Relaxed structures: Bi2S3

Biaxial strain was applied to a sheet of Bi2S3 in its plane. Positive strain is tensile. Only the atoms relaxed in the strained cells.

A sheet of Bi2S3, relaxed in PBEsol (VASP):
5
Lattice="3.987 0 0 -1.9935 3.4529 0 0 0 19.5958" pbc="T T F"
S 0 2.302 6.5
Bi 1.994 1.151 7.945
S 0 0 9.798
Bi 0 2.302 11.651
S 1.994 1.151 13.095

A sheet of Bi2S3, +1.2% biaxial strain in its plane, relaxed in PBEsol (VASP):
5
Lattice="4.0346 0 0 -2.0173 3.4941 0 0 0 19.5958" pbc="T T F"
S 0 2.329 6.546
Bi 2.017 1.165 7.964
S 0 0 9.798
Bi 0 2.329 11.632
S 2.017 1.165 13.05

A sheet of Bi2S3, +2.4% biaxial strain in its plane, relaxed in PBEsol (VASP):
5
Lattice="4.0824 0 0 -2.0412 3.5355 0 0 0 19.5958" pbc="T T F"
S 0 2.357 6.593
Bi 2.041 1.178 7.983
S 0 0 9.798
Bi 0 2.357 11.612
S 2.041 1.178 13.003

A sheet of Bi2S3, +3.6% biaxial strain in its plane, relaxed in PBEsol (VASP):
5
Lattice="4.1303 0 0 -2.0651 3.5769 0 0 0 19.5958" pbc="T T F"
S 0 2.385 6.641
Bi 2.065 1.192 8.003
S 0 0 9.798
Bi 0 2.385 11.593
S 2.065 1.192 12.955
